Relaxed structures: Co3AgCu3

The amount of Mn in Co3AgCu3 was varied, by putting it in place of one Cu atom (site 1 of 3) in cells of 42 and 14 atoms. In each cell the atoms and the lattice relaxed.

Mn substituting for Cu (site 1 of 3) in Co3AgCu3 (P63mc), 5.56% Mn, spin-polarized, relaxed in PBEsol (VASP):
{"group": "P31m", "cell": {"a": 4.425, "c": 29.331}, "sites": [["Ag", "1a", 0, 0, 0.1818], ["Ag", "2b", "1/3", "2/3", 0.1752], ["Ag", "3c", 0, 0.3333, 0.6774], ["Co", "1a", 0, 0, 0.0343], ["Co", "1a", 0, 0, 0.5982], ["Co", "1a", 0, 0, 0.756], ["Co", "2b", "1/3", "2/3", 0.0346], ["Co", "2b", "1/3", "2/3", 0.5981], ["Co", "2b", "1/3", "2/3", 0.756], ["Co", "3c", 0, 0.3304, 0.0978], ["Co", "3c", 0, 0.3332, 0.5348], ["Co", "3c", 0, 0.3471, 0.2562], ["Cu", "1a", 0, 0, 0.4648], ["Cu", "1a", 0, 0, 0.8948], ["Cu", "2b", "1/3", "2/3", 0.3253], ["Cu", "2b", "1/3", "2/3", 0.4651], ["Cu", "2b", "1/3", "2/3", 0.8947], ["Cu", "3c", 0, 0.3327, 0.3948], ["Cu", "3c", 0, 0.3333, 0.8247], ["Cu", "3c", 0, 0.3336, 0.9648], ["Mn", "1a", 0, 0, 0.3205]]}

Mn substituting for Cu (site 1 of 3) in Co3AgCu3 (P63mc), 16.7% Mn, spin-polarized, relaxed in PBEsol (GPAW):
14
Lattice="2.5478 0 0 -1.2739 2.2065 0 0 0 29.3315" pbc="T T T"
Co 0 1.471 1.06
Co 1.274 0.735 2.937
Ag 0 1.471 5.27
Co 1.274 0.735 7.601
Mn 0 1.471 9.422
Cu 1.274 0.735 11.499
Cu 0 1.471 13.577
Co 1.274 0.735 15.638
Co 0 1.471 17.518
Ag 1.274 0.735 19.85
Co 0 1.471 22.163
Cu 1.274 0.735 24.193
Cu 0 1.471 26.261
Cu 1.274 0.735 28.33
